Relaxed structures: Ba2CaWO6

Films of Ba2CaWO6 with (110) faces were cut to different thicknesses. Each has the bulk's composition, and bare surfaces. The in-plane lattice was held at the bulk's, and all atoms relaxed.

Ba2CaWO6 (Fm-3m), relaxed in HSE06:
{"group": "Fm-3m", "cell": {"a": 8.395}, "sites": [["Ba", "8c", 0.25, 0.25, 0.25], ["Ca", "4a", 0, 0, 0], ["O", "24e", 0, 0, 0.2719], ["W", "4b", 0, 0, 0.5]]}

Ba2CaWO6 (Fm-3m), relaxed in r2SCAN+rVV10:
{"group": "Fm-3m", "cell": {"a": 8.373}, "sites": [["Ba", "8c", 0.25, 0.25, 0.25], ["Ca", "4a", 0, 0, 0], ["O", "24e", 0, 0, 0.2706], ["W", "4b", 0, 0, 0.5]]}

The (110) surface of Ba2CaWO6 (Fm-3m), 5.9 Å film, relaxed in HSE06:
20
Lattice="5.9365 0 0 0 8.3955 0 0 0 18.6715" pbc="T T F"
O 1.523 0 6.806
O 4.413 0 6.806
Ca 2.968 4.198 7.803
W 2.968 0 7.864
O 2.968 1.942 7.994
O 2.968 6.454 7.994
Ba 0 1.882 8.056
Ba 0 6.514 8.056
O 1.322 4.198 9.185
O 4.615 4.198 9.185
O 1.647 0 9.486
O 4.29 0 9.486
Ba 2.968 2.316 10.615
Ba 2.968 6.08 10.615
O 0 2.256 10.678
O 0 6.14 10.678
W 0 4.198 10.807
Ca 0 0 10.868
O 1.445 4.198 11.865
O 4.492 4.198 11.865

The (110) surface of Ba2CaWO6 (Fm-3m), 5.9 Å film, relaxed in PBEsol:
20
Lattice="5.9073 0 0 0 8.3542 0 0 0 18.6715" pbc="T T F"
O 1.492 0 6.817
O 4.415 0 6.817
Ca 2.954 4.177 7.784
W 2.954 0 7.875
O 2.954 1.946 8.002
O 2.954 6.408 8.002
Ba 0 1.865 8.073
Ba 0 6.489 8.073
O 1.319 4.177 9.17
O 4.588 4.177 9.17
O 1.634 0 9.501
O 4.273 0 9.501
Ba 2.954 2.312 10.598
Ba 2.954 6.042 10.598
O 0 2.231 10.67
O 0 6.123 10.67
W 0 4.177 10.796
Ca 0 0 10.887
O 1.462 4.177 11.854
O 4.446 4.177 11.854

The (110) surface of Ba2CaWO6 (Fm-3m), 5.9 Å film, relaxed in r2SCAN:
20
Lattice="5.9434 0 0 0 8.4052 0 0 0 18.6715" pbc="T T F"
O 1.519 0 6.792
O 4.425 0 6.792
Ca 2.972 4.203 7.797
W 2.972 0 7.852
O 2.972 1.948 7.985
O 2.972 6.457 7.985
Ba 0 1.888 8.051
Ba 0 6.517 8.051
O 1.327 4.203 9.188
O 4.616 4.203 9.188
O 1.645 0 9.483
O 4.299 0 9.483
Ba 2.972 2.315 10.621
Ba 2.972 6.091 10.621
O 0 2.254 10.686
O 0 6.151 10.686
W 0 4.203 10.819
Ca 0 0 10.875
O 1.453 4.203 11.88
O 4.491 4.203 11.88

The (110) surface of Ba2CaWO6 (Fm-3m), 5.9 Å film, relaxed in r2SCAN+rVV10:
20
Lattice="5.9208 0 0 0 8.3733 0 0 0 18.6715" pbc="T T F"
O 1.508 0 6.791
O 4.413 0 6.791
Ca 2.96 4.187 7.79
W 2.96 0 7.851
O 2.96 1.945 7.986
O 2.96 6.429 7.986
Ba 0 1.883 8.055
Ba 0 6.491 8.055
O 1.325 4.187 9.191
O 4.596 4.187 9.191
O 1.636 0 9.48
O 4.285 0 9.48
Ba 2.96 2.304 10.616
Ba 2.96 6.069 10.616
O 0 2.242 10.685
O 0 6.131 10.685
W 0 4.187 10.82
Ca 0 0 10.882
O 1.452 4.187 11.881
O 4.468 4.187 11.881

The (110) surface of Ba2CaWO6 (Fm-3m), 8.9 Å film, relaxed in HSE06:
30
Lattice="5.9365 0 0 0 8.3955 0 0 0 21.6252" pbc="T T F"
O 1.524 0 6.603
O 4.413 0 6.603
W 2.968 0 7.667
O 2.968 1.944 7.885
O 2.968 6.451 7.885
Ba 0 1.798 7.966
Ca 2.968 4.198 8.031
Ba 0 6.598 7.966
O 1.598 0 9.233
O 4.339 0 9.233
O 1.326 4.198 9.425
O 4.611 4.198 9.425
Ca 0 0 10.813
Ba 2.968 1.895 10.813
O 0 2.29 10.813
W 0 4.198 10.813
O 0 6.106 10.813
Ba 2.968 6.5 10.813
O 1.326 4.198 12.2
O 4.611 4.198 12.2
O 1.598 0 12.392
O 4.339 0 12.392
Ca 2.968 4.198 13.594
Ba 0 1.798 13.659
O 2.968 1.944 13.74
O 2.968 6.451 13.74
Ba 0 6.598 13.659
W 2.968 0 13.959
O 1.524 0 15.022
O 4.413 0 15.022

The (110) surface of Ba2CaWO6 (Fm-3m), 8.9 Å film, relaxed in PBEsol:
30
Lattice="5.9073 0 0 0 8.3542 0 0 0 21.6252" pbc="T T F"
O 1.489 0 6.621
O 4.418 0 6.621
W 2.954 0 7.679
O 2.954 1.944 7.908
O 2.954 6.41 7.908
Ba 0 1.788 7.996
Ca 2.954 4.177 8.021
Ba 0 6.566 7.996
O 1.589 0 9.253
O 4.318 0 9.253
O 1.33 4.177 9.419
O 4.578 4.177 9.419
Ca 0 0 10.813
Ba 2.954 1.892 10.813
O 0 2.26 10.813
W 0 4.177 10.813
O 0 6.094 10.813
Ba 2.954 6.463 10.813
O 1.33 4.177 12.206
O 4.578 4.177 12.206
O 1.589 0 12.372
O 4.318 0 12.372
Ba 0 1.788 13.629
Ca 2.954 4.177 13.604
Ba 0 6.566 13.629
O 2.954 1.944 13.717
O 2.954 6.41 13.717
W 2.954 0 13.946
O 1.489 0 15.004
O 4.418 0 15.004

The (110) surface of Ba2CaWO6 (Fm-3m), 8.9 Å film, relaxed in r2SCAN:
30
Lattice="5.9434 0 0 0 8.4052 0 0 0 21.6252" pbc="T T F"
O 1.519 0 6.594
O 4.425 0 6.594
W 2.972 0 7.66
O 2.972 1.951 7.882
O 2.972 6.454 7.882
Ba 0 1.809 7.964
Ca 2.972 4.203 8.014
Ba 0 6.596 7.964
O 1.6 0 9.234
O 4.344 0 9.234
O 1.332 4.203 9.419
O 4.611 4.203 9.419
Ca 0 0 10.813
Ba 2.972 1.908 10.813
O 0 2.287 10.813
W 0 4.203 10.813
O 0 6.118 10.813
Ba 2.972 6.497 10.813
O 1.332 4.203 12.206
O 4.611 4.203 12.206
O 1.6 0 12.391
O 4.344 0 12.391
Ca 2.972 4.203 13.611
Ba 0 1.809 13.661
O 2.972 1.951 13.743
O 2.972 6.454 13.743
Ba 0 6.596 13.661
W 2.972 0 13.965
O 1.519 0 15.031
O 4.425 0 15.031

The (110) surface of Ba2CaWO6 (Fm-3m), 8.9 Å film, relaxed in r2SCAN+rVV10:
30
Lattice="5.9208 0 0 0 8.3733 0 0 0 21.6252" pbc="T T F"
O 1.507 0 6.603
O 4.414 0 6.603
W 2.96 0 7.668
O 2.96 1.948 7.892
O 2.96 6.426 7.892
Ba 0 1.809 7.977
Ca 2.96 4.187 8.006
Ba 0 6.565 7.977
O 1.594 0 9.24
O 4.327 0 9.24
O 1.331 4.187 9.421
O 4.59 4.187 9.421
Ca 0 0 10.813
Ba 2.96 1.909 10.813
O 0 2.274 10.813
W 0 4.187 10.813
O 0 6.1 10.813
Ba 2.96 6.465 10.813
O 1.331 4.187 12.204
O 4.59 4.187 12.204
O 1.594 0 12.385
O 4.327 0 12.385
Ba 0 1.809 13.648
Ca 2.96 4.187 13.619
Ba 0 6.565 13.648
O 2.96 1.948 13.733
O 2.96 6.426 13.733
W 2.96 0 13.957
O 1.507 0 15.022
O 4.414 0 15.022

The (110) surface of Ba2CaWO6 (Fm-3m), 11.8 Å film, relaxed in HSE06:
40
Lattice="5.9365 0 0 0 8.3955 0 0 0 24.5789" pbc="T T F"
O 1.529 0 6.679
O 4.408 0 6.679
W 2.968 0 7.746
O 2.968 1.94 7.949
Ca 2.968 4.198 7.908
O 2.968 6.456 7.949
Ba 0 1.809 8.018
Ba 0 6.587 8.018
O 1.612 0 9.335
O 4.324 0 9.335
O 1.301 4.198 9.265
O 4.636 4.198 9.265
Ba 2.968 2.004 10.72
O 0 2.285 10.737
W 0 4.198 10.721
O 0 6.111 10.737
Ba 2.968 6.391 10.72
Ca 0 0 10.938
O 1.383 4.198 11.998
O 4.553 4.198 11.998
O 1.585 0 12.581
O 4.352 0 12.581
Ca 2.968 4.198 13.64
O 2.968 1.913 13.842
O 2.968 6.483 13.842
W 2.968 0 13.858
Ba 0 2.193 13.859
Ba 0 6.202 13.859
O 1.356 4.198 15.243
O 4.58 4.198 15.243
O 1.667 0 15.314
O 4.269 0 15.314
O 0 2.258 16.63
Ba 2.968 2.389 16.56
Ba 2.968 6.007 16.56
O 0 6.137 16.63
Ca 0 0 16.671
W 0 4.198 16.833
O 1.44 4.198 17.9
O 4.497 4.198 17.9

The (110) surface of Ba2CaWO6 (Fm-3m), 11.8 Å film, relaxed in PBEsol:
40
Lattice="5.9073 0 0 0 8.3542 0 0 0 24.5789" pbc="T T F"
O 1.496 0 6.709
O 4.412 0 6.709
W 2.954 0 7.774
Ca 2.954 4.177 7.9
O 2.954 1.941 7.983
O 2.954 6.413 7.983
Ba 0 1.798 8.055
Ba 0 6.556 8.055
O 1.301 4.177 9.258
O 4.606 4.177 9.258
O 1.603 0 9.369
O 4.304 0 9.369
Ba 2.954 2.001 10.731
O 0 2.257 10.744
W 0 4.177 10.721
O 0 6.097 10.744
Ba 2.954 6.353 10.731
Ca 0 0 10.951
O 1.393 4.177 11.999
O 4.514 4.177 11.999
O 1.561 0 12.58
O 4.347 0 12.58
Ca 2.954 4.177 13.628
O 2.954 1.92 13.835
Ba 0 2.176 13.848
Ba 0 6.179 13.848
O 2.954 6.434 13.835
W 2.954 0 13.858
O 1.35 4.177 15.21
O 4.557 4.177 15.21
O 1.652 0 15.321
O 4.255 0 15.321
Ba 2.954 2.379 16.524
Ba 2.954 5.975 16.524
O 0 2.236 16.596
O 0 6.119 16.596
Ca 0 0 16.679
W 0 4.177 16.805
O 1.458 4.177 17.87
O 4.449 4.177 17.87

The (110) surface of Ba2CaWO6 (Fm-3m), 11.8 Å film, relaxed in r2SCAN:
40
Lattice="5.9434 0 0 0 8.4052 0 0 0 24.5789" pbc="T T F"
O 1.523 0 6.666
O 4.42 0 6.666
W 2.972 0 7.737
O 2.972 1.947 7.94
Ca 2.972 4.203 7.897
O 2.972 6.458 7.94
Ba 0 1.818 8.01
Ba 0 6.587 8.01
O 1.612 0 9.332
O 4.331 0 9.332
O 1.308 4.203 9.265
O 4.636 4.203 9.265
Ba 2.972 2.012 10.732
O 0 2.282 10.747
W 0 4.203 10.725
O 0 6.123 10.747
Ba 2.972 6.393 10.732
Ca 0 0 10.928
O 1.39 4.203 12.009
O 4.554 4.203 12.009
O 1.582 0 12.57
O 4.361 0 12.57
Ca 2.972 4.203 13.65
O 2.972 1.921 13.832
Ba 0 2.19 13.847
Ba 0 6.215 13.847
O 2.972 6.485 13.832
W 2.972 0 13.854
O 1.36 4.203 15.247
O 4.584 4.203 15.247
O 1.664 0 15.314
O 4.279 0 15.314
O 0 2.255 16.638
Ba 2.972 2.385 16.569
Ba 2.972 6.021 16.569
O 0 6.15 16.638
Ca 0 0 16.682
W 0 4.203 16.842
O 1.448 4.203 17.912
O 4.495 4.203 17.912

The (110) surface of Ba2CaWO6 (Fm-3m), 11.8 Å film, relaxed in r2SCAN+rVV10:
40
Lattice="5.9208 0 0 0 8.3733 0 0 0 24.5789" pbc="T T F"
O 1.512 0 6.679
O 4.409 0 6.679
W 2.96 0 7.749
Ca 2.96 4.187 7.896
Ba 0 1.815 8.025
O 2.96 1.944 7.956
O 2.96 6.43 7.956
Ba 0 6.558 8.025
O 1.606 0 9.342
O 4.315 0 9.342
O 1.306 4.187 9.274
O 4.615 4.187 9.274
Ba 2.96 2.008 10.743
W 0 4.187 10.731
Ba 2.96 6.365 10.743
O 0 2.269 10.758
O 0 6.104 10.758
Ca 0 0 10.931
O 1.388 4.187 12.014
O 4.533 4.187 12.014
O 1.572 0 12.565
O 4.349 0 12.565
Ca 2.96 4.187 13.648
W 2.96 0 13.848
O 2.96 1.918 13.821
Ba 0 2.178 13.836
Ba 0 6.195 13.836
O 2.96 6.456 13.821
O 1.355 4.187 15.237
O 4.566 4.187 15.237
O 1.654 0 15.305
O 4.266 0 15.305
O 0 2.243 16.623
Ba 2.96 2.371 16.554
Ba 2.96 6.002 16.554
O 0 6.13 16.623
Ca 0 0 16.683
W 0 4.187 16.83
O 1.449 4.187 17.9
O 4.472 4.187 17.9
